Computed properties of Sn5Ge3O8 (I4mm)

Sn5Ge3O8 was derived from PbO (P4/nmm) by replacing 37.5% of the Pb by Ba in an ordered pattern, then replacing Ba by Ge, then replacing Pb by Sn.

Method
VASP relaxed the cell in r2SCAN, with PBE PAW potentials (O, Ge_d, Sn_d), a 520 eV cutoff, Gaussian smearing of 0.02 eV. That geometry also served for the hybrid HSE06 (VASP).

Computing times, on virtual CPUs of a shared Intel Xeon server
Method | k-points | One run
r2SCAN (VASP) | 4×4×4 | 4.8 min on 2 CPUs
mBJ (VASP) | 4×4×4 | 4.3 min on 1 CPU
TM (VASP) | 4×4×4 | 49 min on 2 CPUs
revPBE0 (VASP) | 3×3×3 | 7.9 min on 16 CPUs
HSE06 (VASP) | 3×3×3 | 7.9 min on 16 CPUs
HSE06+BSE (VASP) | 5×5×5 | 59 min on 16 CPUs
One run is the wall time to compute the 16-atom cell from scratch, at fixed geometry with those k-points, plus any analysis of its bands, orbitals and charges, which differs between methods. The time of a method with +BSE in its name includes its semilocal bands and screening, but not the run whose gap it borrows.

A machine-learned potential finds that this structure, once disturbed, distorts and gains at least 51 meV per atom. Optical values are for the mean permittivity over polarisations, from direct transitions, broadened by 0.1 eV or more, and lack excitons, local fields and phonons. They have a k-mesh of their own (6×6×6), which can leave them a few per cent off. For HSE06 they come from the transitions of r2SCAN, all moved by the difference between the direct gaps, which can jump by a few tenths of an eV where that gap changes its k-point or its bands. The onset of absorption is not the band gap. In tests on known crystals, it was typically 23% too low in PBEsol and 8% too low in r2SCAN, but 9% too high with the hybrid HSE06.

Structure
The crystal is tetragonal (I4mm). Its primitive cell in extended XYZ format, in Å:
16
Lattice="3.7202 3.7202 4.7493 -3.7202 3.7202 -4.7493 -3.7202 3.7202 4.7493" pbc="T T T"
O -3.697 3.72 -4.686
O -0.06 7.44 4.77
O -3.743 7.44 0.064
O -3.66 7.44 4.77
O -1.86 5.557 4.813
O -1.86 5.641 0.021
O 1.86 5.52 4.77
O -5.58 5.603 0.064
Ge -5.58 7.44 1.041
Ge -1.86 7.44 1.012
Ge -1.86 7.44 5.761
Sn -1.86 3.72 1.198
Sn -3.735 5.595 -1.151
Sn -3.705 5.565 3.599
Sn -3.705 9.316 3.599
Sn -0.015 5.565 3.599

Properties
Property | r2SCAN | HSE06
Band gap (eV) | 0.75 | 1.07
Formation energy (eV/atom) | −1.274 | n/a
Volume per atom (Å³) | 16.43 | n/a
Onset of strong absorption (10 per μm), in eV | 2.68 | 2.95

In r2SCAN the gap is indirect; the valence edge is mainly O p, Sn s and Ge s. revPBE0 typically makes a semiconductor's gap 0.6 eV too wide. The hybrid revPBE0 in the program VASP disagrees on the band gap, giving 1.71 eV. PBEsol in the program VASP disagrees on the band gap, giving 0.30 eV. The machine-learned potential SevenNet-0 has no result, as it relaxes the crystal to another structure.